Relaxed structures: Mg2CoO4

One point defect at a time was put into Mg2CoO4: Mg vacancy; Co-on-Mg antisite; Mg-on-Co antisite. The perfect cell has 28 atoms. Its lattice was held, and the atoms relaxed.

A neutral Mg vacancy in Mg2CoO4 (Fd-3m), 28-atom cell, spin-polarized, relaxed in PBE (VASP):
{"group": "P2/m", "cell": {"a": 5.945, "b": 5.945, "c": 8.407, "beta": 90.0}, "sites": [["Co", "2m", 0.2622, 0, 0.3776], ["Co", "2n", 0.2586, 0.5, 0.1277], ["Mg", "1d", 0.5, 0, 0], ["Mg", "1f", 0, 0.5, 0.5], ["Mg", "1h", 0.5, 0.5, 0.5], ["Mg", "4o", 0.2335, 0.2467, 0.755], ["O", "2m", 0.0127, 0, 0.2649], ["O", "2m", 0.4835, 0, 0.756], ["O", "2n", 0.0026, 0.5, 0.2536], ["O", "2n", 0.4919, 0.5, 0.7473], ["O", "4o", 0.2524, 0.2529, 0.5027], ["O", "4o", 0.2623, 0.2689, 0.0025]]}

A neutral Co-on-Mg antisite in Mg2CoO4 (Fd-3m), 28-atom cell, spin-polarized, relaxed in PBE (VASP):
{"group": "P2/m", "cell": {"a": 5.945, "b": 5.945, "c": 8.407, "beta": 90.0}, "sites": [["Co", "1a", 0, 0, 0], ["Co", "2m", 0.2528, 0, 0.3718], ["Co", "2n", 0.2413, 0.5, 0.1262], ["Mg", "1d", 0.5, 0, 0], ["Mg", "1f", 0, 0.5, 0.5], ["Mg", "1h", 0.5, 0.5, 0.5], ["Mg", "4o", 0.2492, 0.2483, 0.7509], ["O", "2m", 0.0001, 0, 0.7697], ["O", "2m", 0.4945, 0, 0.7532], ["O", "2n", 0.0073, 0.5, 0.747], ["O", "2n", 0.4961, 0.5, 0.7555], ["O", "4o", 0.2318, 0.2309, 0.9995], ["O", "4o", 0.2484, 0.2516, 0.5013]]}

A neutral Mg-on-Co antisite in Mg2CoO4 (Fd-3m), 28-atom cell, spin-polarized, relaxed in PBE (VASP):
{"group": "P-4m2", "cell": {"a": 5.945, "c": 8.407}, "sites": [["Co", "1c", 0.5, 0.5, 0.5], ["Co", "2g", 0, 0.5, 0.2509], ["Mg", "1a", 0, 0, 0], ["Mg", "4j", 0, 0.2469, 0.6266], ["Mg", "4k", 0.2424, 0.5, 0.8767], ["O", "4j", 0, 0.2498, 0.3783], ["O", "4j", 0, 0.2689, 0.8593], ["O", "4k", 0.2502, 0.5, 0.6119], ["O", "4k", 0.2539, 0.5, 0.1278]]}
